Crystal record: Ni2SbPO8 (Imm2)

Ni2SbPO8 was built from NiBiO4 (I41md) by replacing 50% of the Bi by Sb in an ordered pattern, then replacing Bi by P.

r2SCAN: meta-GGA DFT (our DFT code), gave the structure
PBEsol: plane-wave DFT (our DFT code), relaxed for itself

Computing times, on virtual CPUs of a shared AMD EPYC server
Method | k-points | One run
r2SCAN (our DFT code) | 7×7×7 | 3.4 min on 1 CPU
r2SCAN (VASP) | 7×7×7 | not given
PBEsol (our DFT code) | 7×7×7 | 2.1 min on 1 CPU
r2SCAN+rVV10 (our DFT code) | 7×7×7 | 1.7 min on 1 CPU
mBEEF (VASP) | 7×7×7 | not given
HSE06 (our DFT code) | 7×7×7 | 3.1 min on 12 CPUs
One run is the wall time to compute the 12-atom cell from scratch, at fixed geometry with those k-points, plus any analysis of its bands, orbitals and charges, which differs between methods.

A machine-learned potential finds that this structure, once disturbed, distorts and gains at least 12 meV per atom. r2SCAN tends to overstate a metal's moments. r2SCAN often misses the gap of magnetic compounds like this one. The formation energy's elemental references include orthorhombic P. The density of states is a broadened average over interpolated bands, and can be 20% or more from the value at the Fermi level itself. Bulk Ni2SbPO8 was computed with parallel spins. At its relaxed geometry under PBEsol, one antiparallel start ends within 15 meV per magnetic atom, so the true order is left open. That test may not hold for r2SCAN, which finds much larger moments.

The crystal is orthorhombic (Imm2). Its primitive cell in POSCAR format:
Ni2SbPO8
1.0
-3.1163 3.1509 2.8718
3.1163 -3.1509 2.8718
3.1163 3.1509 -2.8718
O Ni Sb P
8 2 1 1
Direct
0.5409 0.2177 0.3231
0.005 0.2069 0.2019
0.8946 0.2177 0.6769
0.005 0.803 0.7981
0.0997 0.7774 0.3222
0.4926 0.6988 0.2062
0.4552 0.7774 0.6778
0.4926 0.2864 0.7938
0.24 0.24 0
0.9924 0.4924 0.5
0.751 0.751 0
0.4999 0.9999 0.5

Property | Method and value
Formation energy (eV/atom) | r2SCAN gives −1.416, PBEsol gives −1.266
Spin moment per atom (μB) | r2SCAN gives 0.17, PBEsol gives 0.17
Volume per atom (Å³) | r2SCAN gives 9.40, PBEsol gives 9.38
Density of states within 0.4 eV of E_F (states/eV per atom) | r2SCAN gives 0.15, PBEsol gives 0.28

It has no band gap in r2SCAN, and the states at the Fermi level are mainly O p and Ni d. PBEsol+DMFT in the program w2dynamics has no result, as its Monte Carlo chains stayed in different states.

At 0 K, PBEsol finds it unstable against strain.